Relaxed structures: Hf2MnRh

Films of Hf2MnRh with (110) faces were cut to different thicknesses. Each has the bulk's composition, and bare surfaces. The in-plane lattice was held at the bulk's, and all atoms relaxed.

Hf2MnRh (Fm-3m), relaxed in PBEsol:
{"group": "Fm-3m", "cell": {"a": 6.346}, "sites": [["Hf", "8c", 0.25, 0.25, 0.25], ["Mn", "4a", 0, 0, 0], ["Rh", "4b", 0, 0, 0.5]]}

The (110) surface of Hf2MnRh (Fm-3m), 4.5 Å film, spin-polarized, relaxed in PBEsol:
8
Lattice="4.4874 0 0 0 6.3462 0 0 0 15.2437" pbc="T T F"
Hf 0 1.595 6.481
Hf 0 4.751 6.481
Rh 2.244 0 6.678
Mn 2.244 3.173 6.717
Mn 0 0 8.527
Rh 0 3.173 8.566
Hf 2.244 1.578 8.763
Hf 2.244 4.768 8.763

The (110) surface of Hf2MnRh (Fm-3m), 6.7 Å film, spin-polarized, relaxed in PBEsol:
12
Lattice="4.4874 0 0 0 6.3462 0 0 0 17.4874" pbc="T T F"
Hf 0 1.576 6.47
Hf 0 4.77 6.47
Rh 2.244 0 6.63
Mn 2.244 3.173 6.569
Mn 0 0 8.744
Hf 2.244 1.56 8.744
Rh 0 3.173 8.744
Hf 2.244 4.786 8.744
Rh 2.244 0 10.857
Mn 2.244 3.173 10.919
Hf 0 1.576 11.018
Hf 0 4.77 11.018

The (110) surface of Hf2MnRh (Fm-3m), 9.0 Å film, spin-polarized, relaxed in PBEsol:
16
Lattice="4.4874 0 0 0 6.3462 0 0 0 19.7311" pbc="T T F"
Hf 0 1.566 6.459
Hf 0 4.78 6.459
Rh 2.244 0 6.63
Mn 2.244 3.173 6.591
Mn 0 0 8.695
Hf 2.244 1.57 8.748
Rh 0 3.173 8.704
Hf 2.244 4.776 8.748
Rh 2.244 0 11.027
Hf 0 1.603 10.984
Mn 2.244 3.173 11.036
Hf 0 4.743 10.984
Mn 0 0 13.14
Rh 0 3.173 13.101
Hf 2.244 1.607 13.272
Hf 2.244 4.739 13.272

The (110) surface of Hf2MnRh (Fm-3m), 11.2 Å film, spin-polarized, relaxed in PBEsol:
20
Lattice="4.4874 0 0 0 6.3462 0 0 0 21.9748" pbc="T T F"
Hf 0 1.564 6.457
Hf 0 4.782 6.457
Rh 2.244 0 6.629
Mn 2.244 3.173 6.565
Mn 0 0 8.715
Hf 2.244 1.575 8.745
Rh 0 3.173 8.71
Hf 2.244 4.771 8.745
Rh 2.244 0 10.987
Hf 0 1.593 10.987
Mn 2.244 3.173 10.987
Hf 0 4.753 10.987
Hf 2.244 1.575 13.23
Hf 2.244 4.771 13.23
Mn 0 0 13.26
Rh 0 3.173 13.265
Rh 2.244 0 15.346
Mn 2.244 3.173 15.41
Hf 0 1.564 15.518
Hf 0 4.782 15.518
